Relaxed structures: MgPdGa

In MgPdGa, every Mg atom was replaced by Al, Sc or Ag. Each began in the structure of MgPdGa, and the atoms and the lattice relaxed within its symmetry.

MgPdGa (P-6m2), relaxed in BEEF-vdW (VASP):
{"group": "P-6m2", "cell": {"a": 4.44, "c": 3.016}, "sites": [["Ga", "1f", "2/3", "1/3", 0.5], ["Mg", "1a", 0, 0, 0], ["Pd", "1d", "1/3", "2/3", 0.5]]}

MgPdGa (P-6m2), relaxed in WC (Quantum ESPRESSO):
{"group": "P-6m2", "cell": {"a": 4.354, "c": 2.966}, "sites": [["Ga", "1f", "2/3", "1/3", 0.5], ["Mg", "1a", 0, 0, 0], ["Pd", "1d", "1/3", "2/3", 0.5]]}

MgPdGa (P-6m2), relaxed in HSE12 (our DFT code):
{"group": "P-6m2", "cell": {"a": 4.375, "c": 2.978}, "sites": [["Ga", "1f", "2/3", "1/3", 0.5], ["Mg", "1a", 0, 0, 0], ["Pd", "1d", "1/3", "2/3", 0.5]]}

MgPdGa (P-6m2), relaxed in HSE06 (our DFT code):
{"group": "P-6m2", "cell": {"a": 4.378, "c": 2.984}, "sites": [["Ga", "1f", "2/3", "1/3", 0.5], ["Mg", "1a", 0, 0, 0], ["Pd", "1d", "1/3", "2/3", 0.5]]}

MgPdGa (P-6m2), relaxed in LDA (SIESTA):
{"group": "P-6m2", "cell": {"a": 4.32, "c": 2.918}, "sites": [["Ga", "1f", "2/3", "1/3", 0.5], ["Mg", "1a", 0, 0, 0], ["Pd", "1d", "1/3", "2/3", 0.5]]}

AlPdGa (P-6m2), unstable to distortion according to a learned potential, relaxed in WC (Quantum ESPRESSO):
{"group": "P-6m2", "cell": {"a": 4.346, "c": 2.808}, "sites": [["Al", "1a", 0, 0, 0], ["Ga", "1f", "2/3", "1/3", 0.5], ["Pd", "1d", "1/3", "2/3", 0.5]]}

AlPdGa (P-6m2), unstable to distortion according to a learned potential, relaxed in r2SCAN (our DFT code):
{"group": "P-6m2", "cell": {"a": 4.334, "c": 2.82}, "sites": [["Al", "1a", 0, 0, 0], ["Ga", "1f", "2/3", "1/3", 0.5], ["Pd", "1d", "1/3", "2/3", 0.5]]}

AlPdGa (P-6m2), unstable to distortion according to a learned potential, relaxed in HSE06 (our DFT code):
{"group": "P-6m2", "cell": {"a": 4.358, "c": 2.818}, "sites": [["Al", "1a", 0, 0, 0], ["Ga", "1f", "2/3", "1/3", 0.5], ["Pd", "1d", "1/3", "2/3", 0.5]]}

ScPdGa (P-6m2), relaxed in BEEF-vdW (VASP):
{"group": "P-6m2", "cell": {"a": 4.429, "c": 3.163}, "sites": [["Ga", "1f", "2/3", "1/3", 0.5], ["Pd", "1d", "1/3", "2/3", 0.5], ["Sc", "1a", 0, 0, 0]]}

ScPdGa (P-6m2), relaxed in WC (Quantum ESPRESSO):
{"group": "P-6m2", "cell": {"a": 4.351, "c": 3.101}, "sites": [["Ga", "1f", "2/3", "1/3", 0.5], ["Pd", "1d", "1/3", "2/3", 0.5], ["Sc", "1a", 0, 0, 0]]}

ScPdGa (P-6m2), relaxed in HSE12 (our DFT code):
{"group": "P-6m2", "cell": {"a": 4.37, "c": 3.169}, "sites": [["Ga", "1f", "2/3", "1/3", 0.5], ["Pd", "1d", "1/3", "2/3", 0.5], ["Sc", "1a", 0, 0, 0]]}

ScPdGa (P-6m2), relaxed in HSE06 (our DFT code):
{"group": "P-6m2", "cell": {"a": 4.372, "c": 3.171}, "sites": [["Ga", "1f", "2/3", "1/3", 0.5], ["Pd", "1d", "1/3", "2/3", 0.5], ["Sc", "1a", 0, 0, 0]]}

ScPdGa (P-6m2), relaxed in LDA (SIESTA):
{"group": "P-6m2", "cell": {"a": 4.319, "c": 3.032}, "sites": [["Ga", "1f", "2/3", "1/3", 0.5], ["Pd", "1d", "1/3", "2/3", 0.5], ["Sc", "1a", 0, 0, 0]]}

AgPdGa (P-6m2), relaxed in WC (Quantum ESPRESSO):
{"group": "P-6m2", "cell": {"a": 4.303, "c": 2.903}, "sites": [["Ag", "1a", 0, 0, 0], ["Ga", "1f", "2/3", "1/3", 0.5], ["Pd", "1d", "1/3", "2/3", 0.5]]}

AgPdGa (P-6m2), relaxed in r2SCAN (our DFT code):
{"group": "P-6m2", "cell": {"a": 4.314, "c": 2.959}, "sites": [["Ag", "1a", 0, 0, 0], ["Ga", "1f", "2/3", "1/3", 0.5], ["Pd", "1d", "1/3", "2/3", 0.5]]}

AgPdGa (P-6m2), relaxed in HSE06 (our DFT code):
{"group": "P-6m2", "cell": {"a": 4.328, "c": 2.967}, "sites": [["Ag", "1a", 0, 0, 0], ["Ga", "1f", "2/3", "1/3", 0.5], ["Pd", "1d", "1/3", "2/3", 0.5]]}

AgPdGa (P-6m2), held on the lattice of MgPdGa, relaxed in PBEsol (our DFT code):
{"group": "P-6m2", "cell": {"a": 4.349, "c": 2.959}, "sites": [["Ag", "1a", 0, 0, 0], ["Ga", "1f", "2/3", "1/3", 0.5], ["Pd", "1d", "1/3", "2/3", 0.5]]}

AgPdGa (P-6m2), held on the lattice of MgPdGa, relaxed in WC (Quantum ESPRESSO):
{"group": "P-6m2", "cell": {"a": 4.354, "c": 2.966}, "sites": [["Ag", "1a", 0, 0, 0], ["Ga", "1f", "2/3", "1/3", 0.5], ["Pd", "1d", "1/3", "2/3", 0.5]]}

AgPdGa (P-6m2), held on the lattice of MgPdGa, relaxed in r2SCAN (our DFT code):
{"group": "P-6m2", "cell": {"a": 4.362, "c": 2.981}, "sites": [["Ag", "1a", 0, 0, 0], ["Ga", "1f", "2/3", "1/3", 0.5], ["Pd", "1d", "1/3", "2/3", 0.5]]}

AgPdGa (P-6m2), held on the lattice of MgPdGa, relaxed in HSE06 (our DFT code):
{"group": "P-6m2", "cell": {"a": 4.379, "c": 2.983}, "sites": [["Ag", "1a", 0, 0, 0], ["Ga", "1f", "2/3", "1/3", 0.5], ["Pd", "1d", "1/3", "2/3", 0.5]]}
